NbMoW2C2N2 (Pmm2)

This crystal was modelled from NbWCN (Pmm2; itself made from NbN by substitution) by making a 1 + 1 superlattice of Nb and Mo (001) planes (on the ordered crystal's own axes).

Method
The geometry is from r2SCAN (VASP, 520 eV cutoff) under symmetry constraints. Values from PBE (VASP) and the machine-learned potential PET-MAD-S 1.6 follow a separate relaxation.

Computing times, on virtual CPUs of a shared server
Method | k-points | One run
r2SCAN (VASP) | 14×13×4 | not given
r2SCAN (GPAW) | 14×13×4 | 5 min on 8 CPUs
PBE (VASP) | 14×13×4 | not given
revTPSS (VASP) | 14×13×4 | not given
PET-MAD-S 1.6 | n/a | under 1 s on 1 CPU
One run is the wall time to compute the 8-atom cell from scratch, at fixed geometry with those k-points, plus any analysis of its bands, orbitals and charges, which differs between methods.

The density of states is a broadened average over interpolated bands, and can be 20% or more from the value at the Fermi level itself. The formation energy's elemental references include diamond-cubic C.

Properties
Property | r2SCAN | PBE | PET-MAD-S 1.6
Formation energy (eV/atom) | −0.497 | −0.414 | −0.439
Volume per atom (Å³) | 10.50 | 10.58 | 10.53
Bulk modulus (GPa) | n/a | n/a | 295
Density of states within 0.4 eV of E_F (states/eV per atom) | 0.24 | 0.26 | n/a

It has no band gap in r2SCAN, and the states at the Fermi level are mainly W d and Mo d.

Stability
At 0 K, PET-MAD-S 1.6 finds no imaginary vibration in a supercell of 32 atoms.

Structure
Orthorhombic, Pmm2 (No. 25), with a = 2.838 Å, b = 2.921 Å, c = 10.131 Å
C 1b (0, 1/2, 0.0840), 1b (0, 1/2, 0.5749)
N 1a (0, 0, 0.3342), 1a (0, 0, 0.8385)
Mo 1c (1/2, 0, 0.1663)
Nb 1c (1/2, 0, 0.6655)
W 1d (1/2, 1/2, 0.4155), 1d (1/2, 1/2, 0.9212)